Computed properties of SrPdP (Amm2)

SrPdP was built from CaPtP (Pmc21) by replacing Pt by Pd, then replacing Ca by Sr.

r2SCAN: meta-GGA DFT (our DFT code), gave the structure
HSE06: hybrid DFT (our DFT code), relaxed for itself
PBEsol: plane-wave DFT (our DFT code), relaxed for itself
MACE-MPA-0: machine-learned potential, relaxed for itself

Computing times, on virtual CPUs of a shared AMD EPYC server
Method | k-points | One run
r2SCAN (our DFT code) | 7×4×5 | 2 min on 1 CPU
PBEsol (our DFT code) | 7×4×5 | 71 s on 1 CPU
r2SCAN+SOC (our DFT code) | 7×4×5 | 2.3 min on 2 CPUs
HSE06 (our DFT code) | 7×4×5 | 64 s on 8 CPUs
HISS (our DFT code) | 7×4×5 | 2.6 min on 8 CPUs
MACE-MPA-0 | n/a | under 1 s on 1 CPU
One run is the wall time to compute the 12-atom cell from scratch, at fixed geometry with those k-points, plus any analysis of its bands, orbitals and charges, which differs between methods.

To within 0.02 Å, the relaxed crystal has the higher symmetry P-6m2. In a test of crystals so near a higher symmetry, about one in twenty had stopped over 1 meV per atom short of its minimum. The formation energy's elemental references include orthorhombic P. HSE06 tends to make a metal's bands too wide and its moments too large, so a GGA is often nearer to measurement. The density of states is a broadened average over interpolated bands, and can be 20% or more from the value at the Fermi level itself.

data_SrPdP
_symmetry_space_group_name_H-M 'Amm2'
_symmetry_Int_Tables_number 38
_cell_length_a 4.457
_cell_length_b 4.139
_cell_length_c 7.168
_cell_angle_alpha 90
_cell_angle_beta 90
_cell_angle_gamma 90
loop_
_atom_site_label
_atom_site_fract_x
_atom_site_fract_y
_atom_site_fract_z
P1 0.5 0 0.4585
Sr1 0 0 0.7915
Pd1 0.5 0 0.1252

Property | r2SCAN | HSE06 | PBEsol | MACE-MPA-0
Formation energy (eV/atom) | −1.124 | −1.111 | −1.037 | −1.015
Volume per atom (Å³) | 22.04 | 22.03 | 21.42 | 22.21
Bulk modulus (GPa) | 81 | 79 | 83 | 76
Density of states within 0.4 eV of E_F (states/eV per atom) | 0.47 | 0.39 | 0.48 | n/a
Shear modulus (GPa) | 37 | 36 | 37 | 35
Debye temperature from elasticity (K) | 304 | 299 | 301 | 294

It has no band gap in r2SCAN, and the states at the Fermi level are mainly P p and Pd d. It has none in HSE06 or HISS either. VdW-DF2 in the program VASP disagrees on the volume per atom, giving 23.98 Å³.

At 0 K, PBEsol finds no imaginary vibration at the zone centre.